Relaxed structures from a DFT study of 3C-SiC (F-43m) with B on 3.12% of the Si sites (1.5×10²¹ cm⁻³); periodic array of neutral dopants, at the undoped r2SCAN lattice

They can include metastable forms, forms that only their symmetry keeps from distorting, and reference structures, such as a clean host or a free molecule. Many lattices were held, and may come from another functional.

A doped cell (1 B, 32 C and 31 Si atoms), relaxed in r2SCAN on the undoped crystal's lattice:
64
Lattice="8.7134 0 0 0 8.7134 0 0 0 8.7134" pbc="T T T"
Si 2.145 2.149 0
Si 6.564 6.568 0.001
C 1.02 1.022 1.019
C 7.69 7.693 1.02
C 5.445 1.09 1.086
C 3.257 3.259 1.084
C 7.623 3.267 1.087
C 1.086 5.448 1.087
C 5.452 5.456 1.084
C 3.265 7.626 1.087
Si 2.145 0.004 2.146
Si 0.001 2.148 2.145
Si 8.709 6.567 2.146
Si 6.564 8.711 2.146
Si 4.353 2.176 2.172
Si 2.172 4.355 2.173
Si 6.537 4.36 2.172
Si 4.356 6.541 2.173
C 3.256 1.088 3.256
C 7.623 1.089 3.264
C 1.084 3.259 3.256
C 5.444 3.268 3.264
C 3.264 5.448 3.264
C 7.624 5.456 3.257
C 1.086 7.626 3.265
C 5.453 7.628 3.257
Si 4.354 0.002 4.355
Si 8.711 0.001 4.355
Si 2.172 2.176 4.353
Si 6.537 2.175 4.356
Si 4.354 4.358 4.355
Si 8.711 4.357 4.355
Si 2.172 6.54 4.357
Si 6.537 6.54 4.353
C 1.086 1.09 5.445
C 3.264 3.268 5.445
C 5.444 5.448 5.445
C 7.623 7.626 5.445
C 5.453 1.088 5.453
C 7.624 3.259 5.453
C 1.084 5.456 5.453
C 3.256 7.629 5.453
Si 4.356 2.176 6.537
Si 2.172 4.36 6.537
Si 6.537 4.356 6.537
Si 4.353 6.541 6.537
Si 6.564 0.004 6.564
Si 8.708 2.148 6.564
Si 0.001 6.568 6.565
Si 2.145 8.712 6.565
C 3.265 1.09 7.623
C 1.086 3.268 7.623
C 5.453 3.259 7.625
C 7.623 5.448 7.623
C 3.256 5.457 7.624
C 5.445 7.626 7.623
C 7.69 1.023 7.69
C 1.019 7.693 7.691
Si 4.355 0.001 8.711
B 8.712 0.001 8.711
Si 6.565 2.148 8.709
Si 4.354 4.358 8.71
Si 8.711 4.358 8.711
Si 2.145 6.567 8.709
